Crystal record: Pd2Ni3 (I4/mmm)

The starting structure is that of Ni (Fm-3m), with 2/5 of the Ni replaced by Pd in one ordered arrangement.

VASP relaxed the cell in PBE, with PBE PAW potentials (Ni, Pd), a 450 eV cutoff, Gaussian smearing of 0.1 eV. A copy was also relaxed with the machine-learned potential SevenNet-l3i5.

Computing times, on virtual CPUs of a shared server
Method | k-points | One run
PBE (VASP) | 13×13×13 | 4.1 min on 2 CPUs
SevenNet-l3i5 | n/a | under 1 s on 1 CPU
One run is the wall time to compute the 5-atom cell from scratch, at fixed geometry with those k-points, plus any analysis of its bands, orbitals and charges, which differs between methods.

The density of states is a broadened average over interpolated bands, and can be 20% or more from the value at the Fermi level itself. Bulk Pd2Ni3 was computed with parallel spins. At its relaxed geometry under PBE, the lower of two antiparallel starts ends within 15 meV per magnetic atom, so the true order is left open.

The crystal is tetragonal (I4/mmm). Its primitive cell in JSON:
{"lattice_angstrom": [[0.0, -2.6749, 0.0], [-2.6749, 0.0, 0.0], [1.3375, -1.3375, -8.9152]], "species": ["Ni", "Ni", "Ni", "Pd", "Pd"], "fractional": [[0.0, 0.0, 0.0], [0.5881, 0.4119, 0.8238], [0.4119, 0.5881, 0.1762], [0.1908, 0.8092, 0.6183], [0.8092, 0.1908, 0.3817]]}

Formation energy (eV/atom): PBE gives 0.029, SevenNet-l3i5 gives 0.069
Spin moment per atom (μB): PBE gives 0.51
Volume per atom (Å³): PBE gives 12.76, SevenNet-l3i5 gives 13.48
Bulk modulus (GPa): SevenNet-l3i5 gives 179
Density of states at E_F (states/eV per atom): PBE gives 1.57

It has no band gap in PBE, and the states at the Fermi level are mainly Ni d and Pd d.

At 0 K, SevenNet-l3i5 finds no imaginary vibration in a supercell of 80 atoms. In PBE it is unstable against its elements.